Relaxed structures: In3Al2P4As

One point defect at a time was put into In3Al2P4As: Al vacancy (site 1 of 2); In vacancy (next to 1 As and 3 P). The perfect cell has 30 atoms. Its lattice was held, and the atoms relaxed.

In3Al2P4As (Cm), relaxed in LDA (VASP):
{"group": "Cm", "cell": {"a": 6.997, "b": 4.04, "c": 16.681, "beta": 98.04}, "sites": [["Al", "2a", 0.0014, 0, 0.0048], ["Al", "2a", 0.2981, 0.5, 0.3958], ["As", "2a", 0.0515, 0.5, 0.6518], ["In", "2a", 0.1028, 0.5, 0.8086], ["In", "2a", 0.1975, 0, 0.5901], ["In", "2a", 0.3997, 0, 0.1993], ["P", "2a", 0.1451, 0, 0.4369], ["P", "2a", 0.2513, 0.5, 0.2538], ["P", "2a", 0.3484, 0, 0.046], ["P", "2a", 0.4542, 0.5, 0.8628]]}

A neutral Al vacancy (site 1 of 2) in In3Al2P4As (Cm), 30-atom cell, relaxed in LDA (VASP):
29
Lattice="0 6.9968 0 6.0594 3.4984 0 -2.0198 -1.1661 -16.5172" pbc="T T T"
P 2.079 1.2 -15.956
P -1.852 1.156 -15.866
P 0.075 4.815 -15.866
In 2.001 1.155 -13.424
In 4.048 4.619 -13.311
In -0.036 4.695 -13.311
P 1.989 3.478 -12.452
P 4.006 6.98 -12.452
P 0.012 0.007 -12.377
Al 1.981 3.478 -10.079
Al 4.003 6.974 -10.079
Al -0.028 -0.016 -10.024
P 3.985 2.301 -9.372
P -0.029 2.319 -9.349
P 1.994 5.812 -9.349
In -0.03 2.242 -6.791
In 3.91 2.258 -6.818
In 1.927 5.85 -6.791
As -0.085 4.624 -5.808
As 3.962 4.611 -5.808
As 1.932 1.116 -5.557
In 4.289 4.288 -3.208
In -0.202 5.068 -3.208
In 1.857 1.072 -2.774
P 1.906 3.652 -2.432
P 4.116 6.821 -2.432
P 0.478 0.276 -0.359
Al 2.097 3.582 -0.097
Al 4.151 7.022 -0.097

A neutral In vacancy (next to 1 As and 3 P) in In3Al2P4As (Cm), 30-atom cell, relaxed in LDA (VASP):
29
Lattice="0 6.9968 0 6.0594 3.4984 0 -2.0198 -1.1661 -16.5172" pbc="T T T"
P 2.005 1.178 -15.835
P 4.043 4.646 -15.835
P 0.022 4.677 -15.826
In 2.013 1.17 -13.285
In 0.008 4.669 -13.269
In 4.04 4.657 -13.285
P 4.033 6.993 -12.353
P -0.001 0.006 -12.334
P 2.025 3.495 -12.334
Al 0 0.002 -9.965
Al 2.022 3.497 -9.965
Al 4.039 6.996 -9.976
P -0.002 2.348 -9.25
P 2.008 5.824 -9.25
P 4.053 9.319 -9.25
In -0.008 2.505 -6.684
In 1.87 5.744 -6.684
In 4.186 9.236 -6.684
As 2.01 1.165 -5.711
As 4.033 4.657 -5.711
As -0.005 4.661 -5.161
In 2.02 1.171 -3.062
In 4.044 4.663 -3.062
P 1.763 3.653 -2.42
P 0.005 6.697 -2.42
P 4.296 7.145 -2.424
Al 1.994 3.519 -0.058
Al 0.005 6.964 -0.058
Al 4.074 7.017 -0.057
